Relaxed structures: YScO3

Films of YScO3 with (11-20) faces were cut to different thicknesses. Each has the bulk's composition, and bare surfaces. Indices refer to the conventional cell of the ordered crystal (P3m1). The in-plane lattice was held at the bulk's, and all atoms relaxed.

The (11-20) surface of YScO3 (P3m1), 3.5 Å film, relaxed in PBE (Quantum ESPRESSO):
10
Lattice="5.7967 0 0 0 6.1311 0 0 0 14.7715" pbc="T T F"
O 3.699 1.026 6.156
Y 1.529 0.954 6.522
O 2.236 5.014 6.561
O 5.628 3.284 6.916
Sc 4.298 5.049 7.029
Sc 4.298 1.984 7.743
O 5.628 0.219 7.855
O 2.236 1.948 8.21
Y 1.529 4.02 8.25
O 3.699 4.092 8.615

The (11-20) surface of YScO3 (P3m1), 5.3 Å film, relaxed in PBE (Quantum ESPRESSO):
15
Lattice="5.7967 0 0 0 6.1311 0 0 0 16.543" pbc="T T F"
O 1.952 5.072 6.172
Sc 3.865 5.041 6.433
O 3.858 0.818 6.466
Y 1.537 1.154 6.597
O 0.006 2.863 6.858
O 0.434 0.262 8.272
Sc 4.544 1.938 8.272
O 2.425 2.199 8.272
Y 1.223 4.162 8.272
O 3.715 4.461 8.272
O 0.006 2.863 9.685
Y 1.537 1.154 9.946
O 3.858 0.818 10.077
Sc 3.865 5.041 10.11
O 1.952 5.072 10.371

The (11-20) surface of YScO3 (P3m1), 7.1 Å film, relaxed in PBE (Quantum ESPRESSO):
20
Lattice="5.7967 0 0 0 6.1311 0 0 0 18.3145" pbc="T T F"
O 3.817 0.938 6.34
Y 1.607 0.823 6.401
O 2.31 4.937 6.466
O 5.455 3.387 6.84
Sc 4.309 5.076 6.981
Sc 4.175 2.121 7.922
O 2.034 2.068 8.028
O 0.17 6.118 7.981
Y 1.357 4.126 8.274
O 3.75 4.128 8.657
O 3.75 1.062 9.658
Y 1.357 1.061 10.041
O 0.17 3.053 10.334
O 2.034 5.134 10.287
Sc 4.175 5.187 10.393
Sc 4.309 2.01 11.333
O 5.455 0.321 11.475
O 2.31 1.871 11.848
Y 1.607 3.889 11.914
O 3.817 4.003 11.974
